Relaxed structures: TiW2

Biaxial strain was applied to TiW2 in the (001) plane. Positive strain is tensile. Indices refer to the conventional cell of the ordered crystal (Cmmm). On the cubic axes of the simpler crystal in which Ti and W aren't told apart, (001) is of the type {110}. The atoms and the rest of the lattice relaxed, so that the only stress is the imposed one.

TiW2 (Cmmm), -1.5% biaxial strain in the (001) plane, relaxed in PBE (VASP):
{"group": "Cmmm", "cell": {"a": 3.125, "b": 13.27, "c": 4.598}, "sites": [["Ti", "4j", 0, 0.1622, 0.5], ["W", "2a", 0, 0, 0], ["W", "2c", 0, 0.5, 0.5], ["W", "4i", 0, 0.3312, 0]]}

TiW2 (Cmmm), -0.75% biaxial strain in the (001) plane, relaxed in PBE (VASP):
{"group": "Cmmm", "cell": {"a": 3.149, "b": 13.371, "c": 4.559}, "sites": [["Ti", "4j", 0, 0.1623, 0.5], ["W", "2a", 0, 0, 0], ["W", "2c", 0, 0.5, 0.5], ["W", "4i", 0, 0.3309, 0]]}

TiW2 (Cmmm), +0.75% biaxial strain in the (001) plane, relaxed in PBE (VASP):
{"group": "Cmmm", "cell": {"a": 3.197, "b": 13.573, "c": 4.484}, "sites": [["Ti", "4j", 0, 0.1624, 0.5], ["W", "2a", 0, 0, 0], ["W", "2c", 0, 0.5, 0.5], ["W", "4i", 0, 0.3305, 0]]}

TiW2 (Cmmm), +1.5% biaxial strain in the (001) plane, relaxed in PBE (VASP):
{"group": "Cmmm", "cell": {"a": 3.221, "b": 13.674, "c": 4.444}, "sites": [["Ti", "4j", 0, 0.1625, 0.5], ["W", "2a", 0, 0, 0], ["W", "2c", 0, 0.5, 0.5], ["W", "4i", 0, 0.3304, 0]]}

TiW2 (Cmmm), +1.5% biaxial strain in the (001) plane, other dimensions held, relaxed in PBE (VASP):
{"group": "Cmmm", "cell": {"a": 3.221, "b": 13.674, "c": 4.522}, "sites": [["Ti", "4j", 0, 0.1619, 0.5], ["W", "2a", 0, 0, 0], ["W", "2c", 0, 0.5, 0.5], ["W", "4i", 0, 0.3304, 0]]}
